Relaxed structures: LiH

Biaxial strain was applied to LiH in the (111) plane. Positive strain is tensile. The atoms and the rest of the lattice relaxed, so that the only stress is the imposed one.

LiH (Fm-3m), -1% biaxial strain in the (111) plane, relaxed in PBEsol (VASP):
{"group": "R-3m", "cell": {"a": 2.781, "c": 6.888}, "sites": [["H", "3b", 0, 0, 0.5], ["Li", "3a", 0, 0, 0]]}

LiH (Fm-3m), -2% biaxial strain in the (111) plane, relaxed in PBEsol (VASP):
{"group": "R-3m", "cell": {"a": 2.753, "c": 6.895}, "sites": [["H", "3b", 0, 0, 0.5], ["Li", "3a", 0, 0, 0]]}

LiH (Fm-3m), -3% biaxial strain in the (111) plane, relaxed in PBEsol (VASP):
{"group": "R-3m", "cell": {"a": 2.725, "c": 6.901}, "sites": [["H", "3b", 0, 0, 0.5], ["Li", "3a", 0, 0, 0]]}

LiH (Fm-3m), -3% biaxial strain in the (111) plane, other dimensions held, relaxed in PBEsol (VASP):
{"group": "R-3m", "cell": {"a": 2.725, "c": 6.881}, "sites": [["H", "3b", 0, 0, 0.5], ["Li", "3a", 0, 0, 0]]}
